Relaxed structures: Ir2Co2PtAl5

In Ir2Co2PtAl5, every Pt atom was replaced by Ni, Rh or Pd. Each began in the structure of Ir2Co2PtAl5, and the atoms and the lattice relaxed within its symmetry.

Ir2Co2PtAl5 (C2/m), relaxed in PBEsol (GPAW):
{"group": "C2/m", "cell": {"a": 13.261, "b": 4.041, "c": 5.146, "beta": 110.56}, "sites": [["Al", "2b", 0, 0.5, 0], ["Al", "4i", 0.0988, 0, 0.3864], ["Al", "4i", 0.2013, 0.5, 0.8062], ["Co", "4i", 0.0987, 0, 0.895], ["Ir", "4i", 0.2012, 0.5, 0.2923], ["Pt", "2d", 0, 0.5, 0.5]]}
